Relaxed structures from a DFT study of Cu on Hf's site in HfO2 (Pca21)

They can include metastable forms and reference structures, such as a clean host or a free molecule. Learned potentials proposed many of the starting structures, and made any amorphous part.

A periodic cell (CuHf31O64, charge -3), relaxed in r2SCAN:
96
Lattice="10.4923 0 0 5.2462 -10.0601 0 5.2462 0 -10.1175" pbc="T T T"
Hf 15.916 -3.875 -10.101
Hf 13.311 -1.143 -10.111
Cu 10.841 -8.026 -9.729
O 14.509 -9.887 -8.874
O 14.528 -4.866 -8.85
O 9.268 -4.84 -8.868
O 11.844 -0.226 -8.885
O 19.656 -9.914 -8.829
O 11.898 -5.234 -8.841
O 17.137 -5.243 -8.849
O 6.703 -0.284 -8.766
O 16.428 -7.921 -8.296
O 8.539 -7.172 -8.26
O 13.795 -7.234 -8.323
O 5.94 -2.88 -8.291
O 11.203 -2.879 -8.304
O 8.596 -2.212 -8.297
O 13.837 -2.228 -8.309
O 11.167 -7.953 -7.855
Hf 5.08 -1.102 -7.66
Hf 12.918 -8.937 -7.581
Hf 18.216 -8.93 -7.648
Hf 15.564 -6.226 -7.6
Hf 7.68 -3.865 -7.598
Hf 12.949 -3.871 -7.584
Hf 10.306 -1.188 -7.621
Hf 10.291 -6.199 -7.54
O 14.342 -9.898 -6.35
O 11.73 -0.212 -6.377
O 9.104 -9.852 -6.318
O 6.434 -5.229 -6.325
O 11.698 -5.224 -6.3
O 14.323 -4.853 -6.331
O 9.063 -4.845 -6.319
O 6.464 -0.23 -6.277
O 7.185 -7.903 -5.799
O 15.041 -7.209 -5.802
O 7.177 -2.875 -5.772
O 12.421 -2.868 -5.765
O 4.545 -2.173 -5.792
O 9.805 -2.179 -5.787
O 9.8 -7.157 -5.679
O 12.484 -7.952 -5.643
Hf 10.688 -8.878 -5.063
Hf 15.934 -8.908 -5.102
Hf 5.417 -3.846 -5.064
Hf 13.312 -1.17 -5.071
Hf 8.032 -6.23 -5.033
Hf 13.293 -6.214 -5.047
Hf 10.666 -3.847 -5.027
Hf 8.054 -1.181 -5.048
O 11.899 -0.173 -3.87
O 9.3 -9.89 -3.807
O 14.552 -9.864 -3.837
O 6.686 -5.189 -3.797
O 11.918 -5.216 -3.785
O 9.299 -4.851 -3.789
O 14.542 -4.849 -3.806
O 6.682 -0.195 -3.773
O 5.957 -7.867 -3.332
O 13.809 -7.194 -3.268
O 5.944 -2.844 -3.256
O 3.325 -2.176 -3.257
O 8.588 -2.21 -3.295
O 11.181 -7.904 -3.216
O 8.579 -7.212 -3.247
O 11.191 -2.858 -3.229
Hf 7.645 -8.909 -2.502
Hf 12.969 -8.893 -2.512
Hf 5.066 -6.233 -2.519
Hf 10.312 -6.222 -2.524
Hf 7.699 -3.844 -2.521
Hf 12.935 -3.844 -2.511
Hf 5.076 -1.155 -2.52
Hf 10.333 -1.122 -2.469
O 14.192 -10.047 -1.395
O 1.373 -0.362 -1.381
O 9.109 -9.826 -1.27
O 6.43 -5.193 -1.267
O 11.707 -5.239 -1.268
O 3.831 -4.785 -1.274
O 9.065 -4.845 -1.27
O 6.409 -0.175 -1.267
O 4.435 -7.164 -0.854
O 7.233 -7.815 -0.848
O 12.402 -7.913 -0.694
O 9.822 -7.167 -0.693
O 1.934 -2.915 -0.666
O 7.148 -2.847 -0.728
O 4.526 -2.154 -0.72
O 9.798 -2.212 -0.708
Hf 10.643 -8.894 -0.012
Hf 8.023 -6.218 -0.009
Hf 13.321 -6.224 -0.017
Hf 5.399 -3.844 -0.008
Hf 2.732 -1.125 -0.02

A periodic cell (CuHf31O64, charge -1, atomic moments summing to 1.9 μB), relaxed in r2SCAN:
96
Lattice="10.4923 0 0 5.2462 -10.0601 0 5.2462 0 -10.1175" pbc="T T T"
Hf 13.277 -6.202 -10.105
Hf 18.556 -6.245 -10.094
Hf 15.918 -3.872 -10.114
Cu 10.783 -8.731 -9.884
O 14.525 -9.873 -8.869
O 19.791 -9.818 -8.915
O 11.905 -0.183 -8.873
O 6.652 -0.142 -8.863
O 11.9 -5.216 -8.839
O 17.151 -5.223 -8.842
O 9.278 -4.812 -8.839
O 14.524 -4.832 -8.841
O 16.446 -7.885 -8.31
O 8.571 -7.168 -8.264
O 13.824 -7.199 -8.303
O 11.202 -2.851 -8.317
O 5.951 -2.84 -8.312
O 8.555 -2.149 -8.297
O 13.824 -2.14 -8.292
O 11.203 -7.872 -8.161
Hf 12.963 -8.89 -7.581
Hf 18.205 -8.886 -7.616
Hf 10.301 -6.153 -7.55
Hf 15.572 -6.201 -7.581
Hf 7.687 -3.844 -7.583
Hf 12.946 -3.838 -7.576
Hf 10.319 -1.171 -7.603
Hf 5.079 -1.127 -7.634
O 9.093 -9.858 -6.351
O 11.717 -0.19 -6.354
O 14.342 -9.873 -6.341
O 6.44 -5.211 -6.314
O 11.696 -5.196 -6.307
O 9.06 -4.837 -6.306
O 14.315 -4.84 -6.312
O 6.47 -0.194 -6.335
O 7.174 -7.888 -5.791
O 12.425 -7.89 -5.76
O 15.037 -7.204 -5.781
O 7.163 -2.862 -5.772
O 12.412 -2.85 -5.773
O 4.549 -2.164 -5.788
O 9.798 -2.174 -5.799
O 9.795 -7.185 -5.738
Hf 10.67 -8.887 -5.06
Hf 15.925 -8.899 -5.076
Hf 8.055 -1.18 -5.061
Hf 13.302 -1.165 -5.069
Hf 8.034 -6.216 -5.031
Hf 13.301 -6.204 -5.031
Hf 5.414 -3.848 -5.04
Hf 10.664 -3.839 -5.023
O 9.284 -9.882 -3.81
O 14.541 -9.874 -3.834
O 6.675 -5.214 -3.78
O 11.922 -5.218 -3.786
O 9.299 -4.864 -3.784
O 14.551 -4.865 -3.774
O 6.665 -0.199 -3.804
O 11.906 -0.18 -3.83
O 5.951 -7.892 -3.27
O 11.184 -7.896 -3.252
O 3.327 -2.188 -3.263
O 8.592 -2.211 -3.298
O 8.554 -7.215 -3.216
O 13.823 -7.213 -3.229
O 5.951 -2.856 -3.242
O 11.203 -2.864 -3.228
Hf 7.646 -8.916 -2.488
Hf 12.947 -8.912 -2.528
Hf 5.084 -6.256 -2.473
Hf 10.313 -6.222 -2.52
Hf 7.705 -3.854 -2.523
Hf 12.946 -3.866 -2.507
Hf 5.066 -1.17 -2.533
Hf 10.321 -1.143 -2.491
O 14.205 -10.019 -1.383
O 9.085 -9.861 -1.27
O 6.455 -5.214 -1.252
O 11.694 -5.24 -1.263
O 9.069 -4.851 -1.259
O 1.286 -0.288 -1.315
O 6.403 -0.185 -1.271
O 3.832 -4.881 -1.247
O 7.144 -7.895 -0.682
O 12.406 -7.902 -0.715
O 4.561 -7.23 -0.656
O 9.768 -7.204 -0.71
O 1.935 -2.902 -0.692
O 7.155 -2.85 -0.728
O 4.517 -2.183 -0.734
O 9.788 -2.209 -0.716
Hf 10.654 -8.892 -0.009
Hf 5.413 -3.85 -0.001
Hf 2.758 -1.153 -0.029
Hf 8.052 -1.156 -0.017

A periodic cell (CuHf31O64, charge +1), relaxed in r2SCAN:
96
Lattice="10.4923 0 0 5.2462 -10.0601 0 5.2462 0 -10.1175" pbc="T T T"
Hf 15.882 -8.868 -10.115
Hf 13.32 -6.056 -10.066
Hf 10.651 -3.852 -10.092
Hf 15.878 -3.797 -10.082
Hf 13.271 -1.129 -10.097
Hf 18.362 -6.147 -10.005
Cu 11.027 -9.085 -9.813
O 14.509 -9.853 -8.873
O 11.853 -0.174 -8.854
O 19.709 -9.922 -8.831
O 11.873 -5.223 -8.827
O 17.107 -5.169 -8.798
O 9.239 -4.815 -8.839
O 14.513 -4.827 -8.826
O 6.651 -0.258 -8.795
O 16.479 -7.822 -8.372
O 8.625 -7.217 -8.395
O 13.818 -7.199 -8.335
O 11.172 -2.859 -8.307
O 5.937 -2.837 -8.276
O 13.794 -2.212 -8.28
O 8.555 -2.136 -8.309
O 11.224 -7.955 -8.24
Hf 18.227 -8.914 -7.637
Hf 10.296 -6.208 -7.577
Hf 5.003 -1.162 -7.574
Hf 10.317 -1.164 -7.587
Hf 12.969 -8.869 -7.536
Hf 15.549 -6.204 -7.547
Hf 7.688 -3.809 -7.54
Hf 12.906 -3.846 -7.53
O 9.066 -9.871 -6.301
O 14.34 -9.881 -6.338
O 6.426 -5.203 -6.305
O 11.666 -5.225 -6.284
O 9.054 -4.866 -6.319
O 14.291 -4.854 -6.294
O 6.456 -0.188 -6.319
O 11.715 -0.204 -6.325
O 7.159 -7.876 -5.861
O 12.418 -7.886 -5.756
O 9.771 -7.222 -5.812
O 15.007 -7.22 -5.798
O 7.154 -2.85 -5.753
O 4.508 -2.172 -5.762
O 9.77 -2.191 -5.801
O 12.384 -2.866 -5.749
Hf 10.658 -8.891 -5.06
Hf 15.92 -8.892 -5.089
Hf 8.03 -6.227 -5.065
Hf 5.406 -3.833 -5.054
Hf 8.044 -1.16 -5.05
Hf 13.275 -6.203 -5.011
Hf 10.639 -3.843 -5.01
Hf 13.272 -1.19 -5.046
O 9.27 -9.881 -3.797
O 14.538 -9.86 -3.833
O 6.662 -5.206 -3.789
O 9.276 -4.86 -3.78
O 14.544 -4.828 -3.772
O 6.648 -0.196 -3.791
O 11.891 -0.213 -3.764
O 11.918 -5.22 -3.748
O 6.019 -7.851 -3.389
O 11.198 -7.863 -3.269
O 8.596 -7.234 -3.299
O 5.948 -2.843 -3.252
O 8.599 -2.181 -3.278
O 13.9 -7.219 -3.209
O 11.196 -2.866 -3.194
O 3.31 -2.187 -3.232
Hf 7.699 -8.92 -2.611
Hf 5.166 -6.177 -2.623
Hf 12.939 -8.895 -2.54
Hf 10.299 -6.204 -2.527
Hf 12.926 -3.866 -2.488
Hf 7.686 -3.811 -2.518
Hf 5.066 -1.171 -2.531
Hf 10.273 -1.124 -2.473
O 14.16 -10.003 -1.376
O 9.016 -9.864 -1.273
O 6.432 -5.154 -1.266
O 6.356 -0.144 -1.255
O 11.632 -5.206 -1.213
O 3.83 -5.137 -1.228
O 9.064 -4.79 -1.245
O 1.2 -0.108 -1.185
O 7.071 -7.625 -0.951
O 5.593 -7.592 -0.773
O 4.489 -2.227 -0.756
O 12.463 -7.852 -0.736
O 9.672 -7.222 -0.75
O 1.927 -2.887 -0.689
O 7.139 -2.827 -0.716
O 9.786 -2.15 -0.692
Hf 2.803 -1.185 -0.01

A periodic cell (CuHf31O64, charge +1, atomic moments summing to 1.9 μB), relaxed in r2SCAN:
96
Lattice="10.4923 0 0 5.2462 -10.0601 0 5.2462 0 -10.1175" pbc="T T T"
Hf 15.896 -8.873 -10.113
Hf 13.313 -6.066 -10.075
Hf 10.65 -3.861 -10.108
Hf 15.889 -3.813 -10.102
Hf 18.38 -6.142 -10.014
Cu 10.872 -9.052 -9.772
O 14.554 -9.872 -8.871
O 19.831 -9.9 -8.899
O 11.929 -0.147 -8.86
O 11.873 -5.219 -8.829
O 17.11 -5.18 -8.807
O 9.247 -4.818 -8.843
O 14.5 -4.821 -8.839
O 6.713 -0.233 -8.781
O 16.471 -7.822 -8.36
O 8.625 -7.214 -8.389
O 13.809 -7.203 -8.338
O 5.942 -2.852 -8.289
O 11.195 -2.845 -8.338
O 8.572 -2.155 -8.309
O 13.81 -2.155 -8.276
O 11.2 -7.941 -8.148
Hf 18.217 -8.875 -7.612
Hf 10.3 -6.188 -7.557
Hf 5.076 -1.175 -7.567
Hf 10.325 -1.173 -7.59
Hf 12.977 -8.873 -7.528
Hf 15.543 -6.198 -7.549
Hf 7.699 -3.814 -7.546
Hf 12.915 -3.827 -7.547
O 9.076 -9.867 -6.343
O 14.342 -9.885 -6.332
O 6.426 -5.207 -6.308
O 11.675 -5.207 -6.289
O 9.05 -4.862 -6.31
O 14.294 -4.843 -6.305
O 6.461 -0.189 -6.296
O 11.711 -0.191 -6.341
O 7.157 -7.874 -5.854
O 9.767 -7.205 -5.771
O 15.01 -7.212 -5.798
O 12.386 -2.852 -5.769
O 7.152 -2.848 -5.765
O 4.523 -2.167 -5.768
O 9.777 -2.192 -5.806
O 12.424 -7.886 -5.731
Hf 10.662 -8.884 -5.055
Hf 15.912 -8.896 -5.09
Hf 5.407 -3.836 -5.054
Hf 13.28 -1.178 -5.072
Hf 8.024 -6.226 -5.048
Hf 13.278 -6.195 -5.013
Hf 10.645 -3.839 -5.007
Hf 8.049 -1.166 -5.046
O 9.256 -9.872 -3.805
O 14.538 -9.861 -3.829
O 6.657 -5.202 -3.794
O 11.915 -5.221 -3.754
O 9.277 -4.868 -3.783
O 14.537 -4.824 -3.779
O 6.647 -0.198 -3.785
O 11.89 -0.204 -3.81
O 6.013 -7.863 -3.372
O 11.185 -7.874 -3.251
O 5.95 -2.844 -3.254
O 3.309 -2.182 -3.252
O 8.601 -2.193 -3.29
O 8.556 -7.225 -3.24
O 13.891 -7.215 -3.21
O 11.203 -2.869 -3.202
Hf 7.664 -8.952 -2.589
Hf 5.162 -6.186 -2.619
Hf 12.942 -8.896 -2.541
Hf 10.29 -6.215 -2.525
Hf 12.937 -3.863 -2.496
Hf 7.696 -3.82 -2.53
Hf 5.061 -1.172 -2.537
Hf 10.298 -1.13 -2.48
O 14.166 -10.012 -1.378
O 9.023 -9.847 -1.265
O 6.464 -5.176 -1.274
O 9.073 -4.799 -1.253
O 6.361 -0.155 -1.254
O 11.64 -5.225 -1.222
O 3.837 -5.104 -1.236
O 1.23 -0.189 -1.242
O 6.884 -7.716 -0.775
O 5.4 -7.492 -0.796
O 4.497 -2.229 -0.77
O 12.474 -7.854 -0.732
O 9.654 -7.231 -0.733
O 1.939 -2.911 -0.684
O 7.145 -2.839 -0.73
O 9.787 -2.17 -0.705
Hf 2.792 -1.18 -0.016
Hf 8.027 -1.158 -0.008

A periodic cell (CuHf31O64, charge +3), relaxed in r2SCAN:
96
Lattice="10.4923 0 0 5.2462 -10.0601 0 5.2462 0 -10.1175" pbc="T T T"
Cu 10.533 -9.847 -10.103
Hf 15.928 -8.874 -10.097
O 11.047 -7.752 -10.115
Hf 13.332 -6.077 -10.06
Hf 10.655 -3.873 -10.11
Hf 15.924 -3.848 -10.104
Hf 8.1 -1.198 -10.089
Hf 13.23 -1.235 -10.052
Hf 18.496 -6.172 -10.043
O 14.585 -9.884 -8.819
O 19.787 -9.937 -8.793
O 11.84 -5.269 -8.783
O 17.153 -5.22 -8.816
O 9.229 -4.769 -8.82
O 14.52 -4.845 -8.818
O 11.932 -0.163 -8.816
O 6.628 -0.083 -8.839
O 16.484 -7.835 -8.322
O 8.762 -7.239 -8.34
O 13.733 -7.241 -8.324
O 11.192 -2.865 -8.312
O 5.946 -2.838 -8.298
O 13.807 -2.192 -8.249
O 8.553 -2.108 -8.244
Hf 18.205 -8.853 -7.56
Hf 7.654 -3.803 -7.563
Hf 13.098 -8.968 -7.507
Hf 15.55 -6.204 -7.534
Hf 10.22 -6.011 -7.468
Hf 12.919 -3.851 -7.519
Hf 5.065 -1.215 -7.489
Hf 10.371 -1.198 -7.538
O 9.085 -9.859 -6.305
O 14.356 -9.886 -6.272
O 6.423 -5.203 -6.306
O 11.665 -5.163 -6.252
O 14.289 -4.861 -6.292
O 9.052 -4.823 -6.304
O 6.487 -0.173 -6.319
O 11.715 -0.166 -6.294
O 12.315 -7.811 -5.965
O 7.146 -7.857 -5.802
O 9.76 -7.197 -5.798
O 14.98 -7.244 -5.792
O 7.144 -2.843 -5.76
O 12.397 -2.827 -5.758
O 4.531 -2.165 -5.731
O 9.792 -2.166 -5.735
Hf 10.665 -8.876 -5.044
Hf 15.925 -8.878 -5.019
Hf 8.029 -6.222 -5.007
Hf 13.255 -6.203 -5.031
Hf 5.411 -3.845 -5.027
Hf 10.672 -3.817 -4.964
Hf 8.035 -1.192 -5.01
Hf 13.284 -1.165 -5.029
O 9.278 -9.856 -3.779
O 14.533 -9.867 -3.752
O 6.662 -5.199 -3.784
O 9.285 -4.859 -3.771
O 14.528 -4.824 -3.787
O 6.663 -0.167 -3.783
O 11.903 -0.197 -3.764
O 11.926 -5.208 -3.747
O 6.014 -7.857 -3.282
O 11.255 -7.856 -3.283
O 8.594 -7.226 -3.239
O 13.868 -7.211 -3.25
O 11.217 -2.868 -3.191
O 5.965 -2.848 -3.223
O 3.332 -2.164 -3.217
O 8.587 -2.187 -3.237
Hf 7.709 -8.924 -2.557
Hf 5.132 -6.157 -2.608
Hf 12.963 -8.873 -2.501
Hf 10.332 -6.2 -2.506
Hf 7.702 -3.856 -2.509
Hf 12.972 -3.861 -2.483
Hf 5.079 -1.164 -2.516
Hf 10.305 -1.202 -2.532
O 1.263 -0.247 -1.268
O 14.325 -9.952 -1.202
O 9.069 -9.857 -1.237
O 6.477 -5.221 -1.249
O 11.699 -5.23 -1.224
O 3.841 -4.923 -1.242
O 9.11 -4.808 -1.245
O 6.459 -0.182 -1.24
O 4.698 -7.217 -0.797
O 12.447 -7.859 -0.713
O 7.1 -7.772 -0.717
O 9.705 -7.225 -0.718
O 1.949 -2.882 -0.658
O 7.159 -2.895 -0.687
O 4.542 -2.187 -0.709
O 9.791 -2.179 -0.69

A periodic cell (CuHf31O64, charge +3, atomic moments summing to 1.9 μB), relaxed in r2SCAN:
96
Lattice="10.4923 0 0 5.2462 -10.0601 0 5.2462 0 -10.1175" pbc="T T T"
Hf 15.919 -8.872 -10.102
Hf 13.354 -6.058 -10.056
Hf 10.658 -3.882 -10.11
Hf 15.936 -3.828 -10.086
Hf 8.093 -1.181 -10.091
Hf 13.212 -1.197 -10.063
Hf 18.46 -6.17 -10.016
O 14.59 -9.886 -8.826
O 19.739 -9.923 -8.789
O 11.825 -5.306 -8.789
O 17.133 -5.199 -8.812
O 9.216 -4.763 -8.819
O 14.511 -4.838 -8.813
O 11.904 -0.166 -8.828
O 6.662 -0.086 -8.816
O 16.501 -7.822 -8.333
O 8.759 -7.233 -8.331
O 13.745 -7.243 -8.329
O 11.189 -2.886 -8.316
O 5.944 -2.826 -8.277
O 13.798 -2.19 -8.25
O 8.56 -2.108 -8.237
Hf 18.215 -8.875 -7.576
Hf 7.655 -3.788 -7.554
Hf 13.096 -8.978 -7.518
Hf 15.546 -6.208 -7.528
Hf 10.209 -6.001 -7.456
Hf 12.917 -3.846 -7.518
Hf 5.053 -1.181 -7.507
Hf 10.369 -1.204 -7.549
O 14.364 -9.893 -6.289
O 9.096 -9.846 -6.289
O 6.417 -5.204 -6.304
O 14.282 -4.865 -6.289
O 9.047 -4.816 -6.294
O 6.489 -0.176 -6.305
O 11.727 -0.167 -6.32
O 11.66 -5.159 -6.244
O 12.314 -7.812 -5.966
O 7.15 -7.861 -5.797
O 9.76 -7.189 -5.787
O 14.979 -7.242 -5.79
O 12.396 -2.828 -5.755
O 7.154 -2.853 -5.74
O 4.534 -2.163 -5.744
O 9.799 -2.163 -5.73
Hf 10.666 -8.875 -5.047
Hf 15.932 -8.882 -5.041
Hf 8.027 -6.229 -5.006
Hf 13.248 -6.206 -5.028
Hf 5.406 -3.841 -5.034
Hf 10.672 -3.809 -4.951
Hf 8.038 -1.189 -5.012
Hf 13.294 -1.169 -5.04
O 9.275 -9.859 -3.772
O 14.531 -9.86 -3.79
O 6.655 -5.207 -3.788
O 9.283 -4.861 -3.765
O 14.53 -4.821 -3.783
O 6.66 -0.17 -3.779
O 11.896 -0.194 -3.807
O 11.93 -5.203 -3.736
O 6.005 -7.879 -3.261
O 11.242 -7.845 -3.291
O 13.874 -7.214 -3.251
O 8.581 -7.219 -3.222
O 5.966 -2.852 -3.221
O 11.216 -2.87 -3.163
O 3.328 -2.168 -3.221
O 8.602 -2.188 -3.227
Hf 7.719 -8.955 -2.573
Hf 5.138 -6.158 -2.628
Hf 10.319 -1.164 -2.556
Hf 12.956 -8.879 -2.513
Hf 10.332 -6.195 -2.507
Hf 7.702 -3.852 -2.516
Hf 12.976 -3.862 -2.466
Hf 5.079 -1.171 -2.514
O 14.266 -9.959 -1.281
O 6.495 -5.233 -1.253
O 1.325 -0.292 -1.321
O 9.082 -9.842 -1.231
O 11.694 -5.23 -1.211
O 3.851 -4.99 -1.237
O 9.129 -4.753 -1.232
O 6.433 -0.174 -1.24
O 4.747 -7.208 -0.754
O 12.451 -7.858 -0.714
O 7.082 -7.811 -0.67
O 9.688 -7.209 -0.72
O 7.174 -2.889 -0.685
O 4.537 -2.204 -0.717
O 1.969 -2.908 -0.63
O 9.86 -2.061 -0.61
Cu 5.287 -9.833 -0.032
O 5.762 -7.893 -0.038

A periodic cell (CuHf31O64, charge -2, atomic moments summing to 1 μB), relaxed in r2SCAN:
96
Lattice="10.4923 0 0 5.2462 -10.0601 0 5.2462 0 -10.1175" pbc="T T T"
Hf 13.261 -6.225 -10.113
Hf 18.565 -6.241 -10.099
Hf 10.655 -3.851 -10.115
Hf 15.92 -3.872 -10.109
Cu 10.731 -8.686 -9.928
O 14.519 -9.875 -8.878
O 19.754 -9.821 -8.919
O 11.888 -0.196 -8.884
O 6.645 -0.145 -8.875
O 11.903 -5.219 -8.839
O 17.145 -5.228 -8.837
O 9.272 -4.809 -8.846
O 14.524 -4.834 -8.841
O 16.441 -7.891 -8.309
O 8.563 -7.163 -8.261
O 13.826 -7.203 -8.311
O 11.2 -2.856 -8.313
O 5.948 -2.84 -8.312
O 8.558 -2.16 -8.289
O 13.825 -2.152 -8.301
O 11.224 -7.848 -7.943
Hf 5.08 -1.102 -7.661
Hf 12.925 -8.879 -7.579
Hf 18.208 -8.893 -7.639
Hf 15.567 -6.203 -7.585
Hf 7.684 -3.848 -7.584
Hf 12.948 -3.844 -7.58
Hf 10.309 -1.168 -7.615
Hf 10.302 -6.176 -7.529
O 14.349 -9.874 -6.35
O 9.102 -9.848 -6.357
O 11.727 -0.194 -6.374
O 6.438 -5.211 -6.311
O 11.707 -5.205 -6.293
O 9.056 -4.827 -6.293
O 14.32 -4.834 -6.314
O 6.472 -0.211 -6.331
O 7.186 -7.888 -5.8
O 15.05 -7.194 -5.783
O 7.169 -2.862 -5.771
O 12.415 -2.851 -5.774
O 4.554 -2.162 -5.798
O 9.808 -2.172 -5.8
O 9.801 -7.159 -5.681
O 12.488 -7.941 -5.639
Hf 10.687 -8.876 -5.069
Hf 15.93 -8.899 -5.098
Hf 8.061 -1.175 -5.069
Hf 13.314 -1.163 -5.083
Hf 8.03 -6.218 -5.023
Hf 13.31 -6.206 -5.023
Hf 5.416 -3.841 -5.046
Hf 10.667 -3.84 -5.023
O 11.904 -0.17 -3.865
O 9.289 -9.882 -3.819
O 14.544 -9.865 -3.845
O 6.68 -5.204 -3.778
O 11.923 -5.22 -3.777
O 9.302 -4.857 -3.776
O 14.555 -4.862 -3.774
O 6.666 -0.208 -3.802
O 5.945 -7.888 -3.289
O 3.325 -2.188 -3.275
O 8.589 -2.215 -3.311
O 11.167 -7.909 -3.225
O 8.546 -7.209 -3.209
O 13.815 -7.199 -3.214
O 5.947 -2.851 -3.245
O 11.2 -2.865 -3.228
Hf 7.634 -8.918 -2.493
Hf 12.944 -8.906 -2.536
Hf 5.077 -6.259 -2.467
Hf 10.307 -6.226 -2.517
Hf 12.944 -3.858 -2.503
Hf 7.703 -3.848 -2.522
Hf 5.064 -1.165 -2.538
Hf 10.321 -1.142 -2.498
O 14.191 -10.035 -1.403
O 1.356 -0.381 -1.386
O 9.099 -9.842 -1.275
O 6.446 -5.206 -1.251
O 11.692 -5.245 -1.26
O 3.83 -4.855 -1.253
O 9.059 -4.856 -1.256
O 6.405 -0.186 -1.275
O 7.13 -7.894 -0.715
O 12.408 -7.907 -0.711
O 4.535 -7.205 -0.685
O 9.774 -7.197 -0.703
O 1.948 -2.922 -0.672
O 7.153 -2.848 -0.731
O 4.522 -2.177 -0.737
O 9.793 -2.212 -0.721
Hf 10.652 -8.891 -0.014
Hf 8.052 -1.155 -0.019
Hf 2.76 -1.143 -0.027

A periodic cell (CuHf31O64, atomic moments summing to 0.9 μB), relaxed in r2SCAN:
96
Lattice="10.4923 0 0 5.2462 -10.0601 0 5.2462 0 -10.1175" pbc="T T T"
Hf 13.282 -6.171 -10.087
Hf 18.535 -6.247 -10.065
Hf 10.661 -3.86 -10.116
Cu 10.802 -8.754 -9.874
O 14.533 -9.873 -8.872
O 19.833 -9.793 -8.945
O 11.929 -0.164 -8.875
O 6.634 -0.083 -8.91
O 11.897 -5.207 -8.828
O 17.153 -5.218 -8.838
O 9.273 -4.797 -8.832
O 14.521 -4.825 -8.843
O 16.446 -7.868 -8.32
O 8.573 -7.162 -8.253
O 13.825 -7.186 -8.295
O 5.955 -2.827 -8.326
O 11.201 -2.84 -8.33
O 8.537 -2.124 -8.299
O 13.823 -2.114 -8.297
O 11.205 -7.869 -8.098
Hf 12.985 -8.876 -7.575
Hf 18.195 -8.866 -7.601
Hf 15.57 -6.191 -7.569
Hf 7.689 -3.834 -7.576
Hf 12.944 -3.822 -7.568
Hf 10.328 -1.165 -7.6
Hf 5.082 -1.131 -7.633
Hf 10.294 -6.133 -7.533
O 9.095 -9.855 -6.368
O 6.484 -0.195 -6.362
O 11.714 -0.181 -6.354
O 14.349 -9.866 -6.342
O 6.441 -5.203 -6.312
O 11.694 -5.186 -6.3
O 9.058 -4.831 -6.299
O 14.312 -4.83 -6.309
O 7.167 -7.882 -5.791
O 12.429 -7.886 -5.762
O 15.037 -7.2 -5.775
O 7.158 -2.859 -5.774
O 12.404 -2.841 -5.781
O 4.548 -2.157 -5.799
O 9.796 -2.174 -5.811
O 9.79 -7.179 -5.725
Hf 10.671 -8.886 -5.072
Hf 15.918 -8.899 -5.071
Hf 8.056 -1.181 -5.069
Hf 13.3 -1.165 -5.078
Hf 8.032 -6.212 -5.026
Hf 13.303 -6.191 -5.027
Hf 5.409 -3.84 -5.043
Hf 10.66 -3.832 -5.013
O 9.276 -9.877 -3.819
O 14.536 -9.877 -3.84
O 6.662 -5.225 -3.773
O 11.921 -5.222 -3.779
O 9.295 -4.87 -3.781
O 14.551 -4.864 -3.768
O 6.657 -0.201 -3.82
O 11.905 -0.186 -3.836
O 5.954 -7.907 -3.251
O 11.18 -7.898 -3.258
O 3.33 -2.195 -3.275
O 8.597 -2.22 -3.31
O 8.538 -7.219 -3.202
O 13.835 -7.217 -3.224
O 5.955 -2.862 -3.245
O 11.21 -2.871 -3.222
Hf 7.653 -8.943 -2.506
Hf 12.944 -8.916 -2.541
Hf 5.1 -6.25 -2.497
Hf 10.308 -6.225 -2.524
Hf 7.708 -3.855 -2.526
Hf 12.948 -3.872 -2.507
Hf 5.067 -1.177 -2.548
Hf 10.314 -1.148 -2.498
O 14.192 -10.029 -1.398
O 9.085 -9.873 -1.275
O 11.682 -5.252 -1.254
O 9.07 -4.851 -1.254
O 1.296 -0.306 -1.327
O 6.397 -0.19 -1.275
O 6.461 -5.235 -1.244
O 3.833 -4.952 -1.237
O 4.509 -2.206 -0.752
O 12.406 -7.895 -0.723
O 9.723 -7.231 -0.716
O 1.945 -2.918 -0.695
O 7.154 -2.856 -0.732
O 9.787 -2.209 -0.724
O 7.116 -7.937 -0.612
O 4.618 -7.286 -0.611
Hf 10.66 -8.901 -0.008
Hf 10.67 -3.866 -0.003
Hf 2.769 -1.168 -0.042
Hf 8.047 -1.162 -0.035
